Relaxed structures: Mg2ZrTiN4

In Mg2ZrTiN4, one Zr atom in 4 was replaced by Sc, Nb or Ta. All runs used one cell of 32 atoms, in which the atoms and the lattice relaxed.

Sc substituting for Zr in Mg2ZrTiN4 (P2/m), 1 in 4, relaxed in r2SCAN:
{"group": "C2/m", "cell": {"a": 12.401, "b": 6.221, "c": 8.775, "beta": 90.34}, "sites": [["Mg", "2c", 0, 0, 0.5], ["Mg", "2d", 0, 0.5, 0.5], ["Mg", "4i", 0.2488, 0, 0.0012], ["Mg", "8j", 0.1243, 0.2484, 0.2481], ["N", "4i", 0.0078, 0.5, 0.7517], ["N", "4i", 0.01, 0, 0.751], ["N", "4i", 0.2413, 0, 0.7499], ["N", "4i", 0.2435, 0.5, 0.7495], ["N", "8j", 0.1235, 0.2507, 0.9887], ["N", "8j", 0.1269, 0.2502, 0.5077], ["Sc", "2a", 0, 0, 0], ["Ti", "8j", 0.1243, 0.2455, 0.7549], ["Zr", "2b", 0, 0.5, 0], ["Zr", "4i", 0.2494, 0.5, 0.502]]}

Sc substituting for Zr in Mg2ZrTiN4 (P2/m), 1 in 4, relaxed in PBEsol:
{"group": "C2/m", "cell": {"a": 12.36, "b": 6.194, "c": 8.742, "beta": 90.31}, "sites": [["Mg", "2c", 0, 0, 0.5], ["Mg", "2d", 0, 0.5, 0.5], ["Mg", "4i", 0.2489, 0, 0.001], ["Mg", "8j", 0.1243, 0.2484, 0.248], ["N", "4i", 0.0083, 0.5, 0.7517], ["N", "4i", 0.0102, 0, 0.7513], ["N", "4i", 0.2411, 0, 0.7495], ["N", "4i", 0.2429, 0.5, 0.7492], ["N", "8j", 0.1232, 0.2505, 0.9886], ["N", "8j", 0.127, 0.2501, 0.5083], ["Sc", "2a", 0, 0, 0], ["Ti", "8j", 0.1243, 0.2459, 0.7544], ["Zr", "2b", 0, 0.5, 0], ["Zr", "4i", 0.2494, 0.5, 0.5017]]}

Nb substituting for Zr in Mg2ZrTiN4 (P2/m), 1 in 4, relaxed in r2SCAN:
{"group": "C2/m", "cell": {"a": 12.393, "b": 6.202, "c": 8.746, "beta": 90.06}, "sites": [["Mg", "2a", 0, 0, 0], ["Mg", "2b", 0, 0.5, 0], ["Mg", "4i", 0.2495, 0.5, 0.5004], ["Mg", "8j", 0.1253, 0.2507, 0.2507], ["N", "4i", 0.0056, 0.5, 0.7418], ["N", "4i", 0.0073, 0, 0.7488], ["N", "4i", 0.2411, 0, 0.7494], ["N", "4i", 0.2424, 0.5, 0.7497], ["N", "8j", 0.1207, 0.257, 0.5062], ["N", "8j", 0.1259, 0.251, 0.9903], ["Nb", "2d", 0, 0.5, 0.5], ["Ti", "8j", 0.1245, 0.2489, 0.7507], ["Zr", "2c", 0, 0, 0.5], ["Zr", "4i", 0.2498, 0, 0.0011]]}

Nb substituting for Zr in Mg2ZrTiN4 (P2/m), 1 in 4, relaxed in PBEsol:
{"group": "C2/m", "cell": {"a": 12.35, "b": 6.175, "c": 8.713, "beta": 90.12}, "sites": [["Mg", "2a", 0, 0, 0], ["Mg", "2b", 0, 0.5, 0], ["Mg", "4i", 0.2498, 0.5, 0.5003], ["Mg", "8j", 0.1254, 0.2507, 0.2506], ["N", "4i", 0.0059, 0.5, 0.7419], ["N", "4i", 0.0075, 0, 0.7486], ["N", "4i", 0.2409, 0, 0.7496], ["N", "4i", 0.2419, 0.5, 0.7498], ["N", "8j", 0.1207, 0.2569, 0.5065], ["N", "8j", 0.1259, 0.2509, 0.9901], ["Nb", "2d", 0, 0.5, 0.5], ["Ti", "8j", 0.1245, 0.2491, 0.7506], ["Zr", "2c", 0, 0, 0.5], ["Zr", "4i", 0.2498, 0, 0.001]]}

Ta substituting for Zr in Mg2ZrTiN4 (P2/m), 1 in 4, relaxed in r2SCAN:
{"group": "C2/m", "cell": {"a": 12.39, "b": 6.202, "c": 8.748, "beta": 90.08}, "sites": [["Mg", "2a", 0, 0, 0], ["Mg", "2b", 0, 0.5, 0], ["Mg", "4i", 0.2497, 0.5, 0.5007], ["Mg", "8j", 0.1253, 0.2508, 0.2505], ["N", "4i", 0.0053, 0.5, 0.7409], ["N", "4i", 0.0074, 0, 0.7488], ["N", "4i", 0.2408, 0, 0.7493], ["N", "4i", 0.2426, 0.5, 0.7498], ["N", "8j", 0.1201, 0.2582, 0.5056], ["N", "8j", 0.1257, 0.2512, 0.9903], ["Ta", "2d", 0, 0.5, 0.5], ["Ti", "8j", 0.1246, 0.2482, 0.7513], ["Zr", "2c", 0, 0, 0.5], ["Zr", "4i", 0.2499, 0, 0.0016]]}

Ta substituting for Zr in Mg2ZrTiN4 (P2/m), 1 in 4, relaxed in PBEsol:
{"group": "C2/m", "cell": {"a": 12.348, "b": 6.176, "c": 8.716, "beta": 90.14}, "sites": [["Mg", "2a", 0, 0, 0], ["Mg", "2b", 0, 0.5, 0], ["Mg", "4i", 0.25, 0, 0.4994], ["Mg", "8j", 0.1253, 0.2507, 0.2503], ["N", "4i", 0.0056, 0.5, 0.7413], ["N", "4i", 0.0076, 0, 0.7487], ["N", "4i", 0.2407, 0, 0.7495], ["N", "4i", 0.2422, 0.5, 0.7499], ["N", "8j", 0.1203, 0.2578, 0.506], ["N", "8j", 0.1258, 0.251, 0.9901], ["Ta", "2d", 0, 0.5, 0.5], ["Ti", "8j", 0.1246, 0.2485, 0.7512], ["Zr", "2c", 0, 0, 0.5], ["Zr", "4i", 0.2499, 0, 0.0013]]}
